Monoclinic VMo2NbSe8 from first principles

This crystal was derived from VMo2NbO8 (P2/m; itself made from VO2 by substitution) by replacing O by Se.

Structure relaxed by r2SCAN in the program VASP. Relaxed separately: PBEsol (Quantum ESPRESSO) and the machine-learned potential PET-OMAD-S.

Computing times, on virtual CPUs of a shared Intel Xeon server
Method | k-points | One run
r2SCAN (VASP) | 6×10×3 | not given
r2SCAN (GPAW) | 6×10×3 | 11 min on 8 CPUs
PBEsol (Quantum ESPRESSO) | 6×10×3 | not given
r2SCAN+rVV10 (VASP) | 6×10×3 | not given
PET-OMAD-S | n/a | under 1 s on 1 CPU
One run is the wall time to compute the 12-atom cell from scratch, at fixed geometry with those k-points, plus any analysis of its bands, orbitals and charges, which differs between methods.

A machine-learned potential finds that this structure, once disturbed, distorts and gains at least 16 meV per atom. The density of states is a broadened average over interpolated bands, and can be 20% or more from the value at the Fermi level itself.

data_VMo2NbSe8
_symmetry_space_group_name_H-M 'P2/m'
_symmetry_Int_Tables_number 10
_cell_length_a 6.36
_cell_length_b 3.375
_cell_length_c 11.268
_cell_angle_alpha 90
_cell_angle_beta 90.54
_cell_angle_gamma 90
loop_
_atom_site_label
_atom_site_fract_x
_atom_site_fract_y
_atom_site_fract_z
Se1 0.6492 0 0.1012
Se2 0.3548 0 0.3894
Se3 0.1488 0.5 0.1358
Se4 0.1554 0.5 0.6468
V1 0 0 0
Nb1 0 0 0.5
Mo1 0.4971 0.5 0.2437

Formation energy (eV/atom): r2SCAN gives −0.555, PBEsol gives −0.522
Volume per atom (Å³): r2SCAN gives 20.16, PBEsol gives 19.07, PET-OMAD-S gives 18.94
Bulk modulus (GPa): PET-OMAD-S gives 89
Density of states within 0.4 eV of E_F (states/eV per atom): r2SCAN gives 0.71, PBEsol gives 0.70

It has no band gap in r2SCAN, and the states at the Fermi level are mainly Mo d and V d.

At 0 K, PET-OMAD-S finds it unstable, with imaginary vibration in a supercell of 24 atoms (down to 110i cm⁻¹).